Relaxed structures: SrSnSe2

In SrSnSe2, every Se atom was replaced by S or Te. Each began in the structure of SrSnSe2, and the atoms and the lattice relaxed within its symmetry.

SrSnSe2 (Cm), relaxed in vdW-DF (SIESTA):
{"group": "Cm", "cell": {"a": 6.388, "b": 6.339, "c": 6.368, "beta": 90.41}, "sites": [["Se", "2a", 0.0002, 0.5, 0.9817], ["Se", "2a", 0.0219, 0, 0.5012], ["Sn", "2a", 0.4791, 0, 0.5183], ["Sr", "2a", 0.0016, 0, 0.9996]]}

SrSnS2 (Cm), relaxed in vdW-DF (SIESTA):
{"group": "Cm", "cell": {"a": 6.137, "b": 6.094, "c": 6.123, "beta": 90.01}, "sites": [["S", "2a", 0.0263, 0, 0.4958], ["S", "2a", 0.4964, 0, 0.0243], ["Sn", "2a", 0.482, 0, 0.481], ["Sr", "2a", 0.4981, 0.5, 0.9981]]}

SrSnTe2 (Cm), relaxed in vdW-DF (SIESTA):
{"group": "Cm", "cell": {"a": 6.794, "b": 6.722, "c": 6.779, "beta": 90.97}, "sites": [["Sn", "2a", 0.4729, 0, 0.5229], ["Sr", "2a", 0.0069, 0, 0.9953], ["Te", "2a", 0.0055, 0.5, 0.9857], ["Te", "2a", 0.0175, 0, 0.4969]]}

SrSnS2 (Cm), held on the lattice of SrSnSe2, relaxed in vdW-DF (SIESTA):
{"group": "Cm", "cell": {"a": 6.388, "b": 6.339, "c": 6.369, "beta": 90.43}, "sites": [["S", "2a", 0.039, 0, 0.5072], ["S", "2a", 0.4944, 0, 0.9651], ["Sn", "2a", 0.4686, 0, 0.5311], ["Sr", "2a", 0.0009, 0, 0.9975]]}
